Relaxed structures: Ge3N4

In Ge3N4, a fraction x of the Ge atoms was replaced by Sn. Every composition used one cell of 14 atoms with 6 of these sites, and the atoms and the lattice relaxed.

Ge3N4 (Fd-3m), relaxed in r2SCAN (VASP):
{"group": "Fd-3m", "origin": 2, "cell": {"a": 8.224}, "sites": [["Ge", "8a", 0.125, 0.125, 0.125], ["Ge", "16d", 0, 0, 0.5], ["N", "32e", 0.0081, 0.0081, 0.7419]]}

Ge3N4 (Fd-3m), relaxed in LDA (SIESTA):
{"group": "Fd-3m", "origin": 2, "cell": {"a": 8.236}, "sites": [["Ge", "8a", 0.125, 0.125, 0.125], ["Ge", "16d", 0, 0, 0.5], ["N", "32e", 0.0082, 0.0082, 0.7418]]}

SnGe2N4 (Fd-3m), relaxed in PBEsol (VASP):
{"group": "Fd-3m", "origin": 2, "cell": {"a": 8.518}, "sites": [["Ge", "16d", 0, 0, 0.5], ["N", "32e", 0.0143, 0.0143, 0.7357], ["Sn", "8a", 0.125, 0.125, 0.125]]}

SnGe2N4 (Fd-3m), relaxed in LDA (SIESTA):
{"group": "Fd-3m", "origin": 2, "cell": {"a": 8.525}, "sites": [["Ge", "16d", 0, 0, 0.5], ["N", "32e", 0.0143, 0.0143, 0.7357], ["Sn", "8a", 0.125, 0.125, 0.125]]}

Sn2GeN4 (Imma), relaxed in PBEsol (VASP):
{"group": "Imma", "cell": {"a": 6.193, "b": 6.255, "c": 8.776}, "sites": [["Ge", "4d", 0.25, 0.25, 0.75], ["N", "8h", 0, 0.0311, 0.7541], ["N", "8i", 0.2349, 0.25, 0.9794], ["Sn", "4a", 0, 0, 0], ["Sn", "4e", 0, 0.25, 0.379]]}

Sn2GeN4 (Imma), relaxed in LDA (SIESTA):
{"group": "Imma", "cell": {"a": 6.198, "b": 6.265, "c": 8.794}, "sites": [["Ge", "4d", 0.25, 0.25, 0.75], ["N", "8h", 0, 0.0315, 0.7541], ["N", "8i", 0.235, 0.25, 0.9793], ["Sn", "4a", 0, 0, 0], ["Sn", "4e", 0, 0.25, 0.3789]]}

Sn5GeN8 (R-3m), relaxed in r2SCAN (VASP):
{"group": "R-3m", "cell": {"a": 6.32, "c": 15.405}, "sites": [["Ge", "3a", 0, 0, 0], ["N", "6c", 0, 0, 0.24], ["N", "18h", 0.0331, 0.5165, 0.7485], ["Sn", "6c", 0, 0, 0.3732], ["Sn", "9d", 0, 0.5, 0.5]]}

Sn5GeN8 (R-3m), relaxed in LDA (SIESTA):
{"group": "R-3m", "cell": {"a": 6.332, "c": 15.43}, "sites": [["Ge", "3a", 0, 0, 0], ["N", "6c", 0, 0, 0.24], ["N", "18h", 0.0338, 0.5169, 0.7483], ["Sn", "6c", 0, 0, 0.3733], ["Sn", "9d", 0, 0.5, 0.5]]}

Sn3N4 (Fd-3m), relaxed in r2SCAN (VASP):
{"group": "Fd-3m", "origin": 2, "cell": {"a": 9.046}, "sites": [["N", "32e", 0.0089, 0.0089, 0.7411], ["Sn", "8a", 0.125, 0.125, 0.125], ["Sn", "16d", 0, 0, 0.5]]}

Sn3N4 (Fd-3m), relaxed in LDA (SIESTA):
{"group": "Fd-3m", "origin": 2, "cell": {"a": 9.066}, "sites": [["N", "32e", 0.0091, 0.0091, 0.7409], ["Sn", "8a", 0.125, 0.125, 0.125], ["Sn", "16d", 0, 0, 0.5]]}
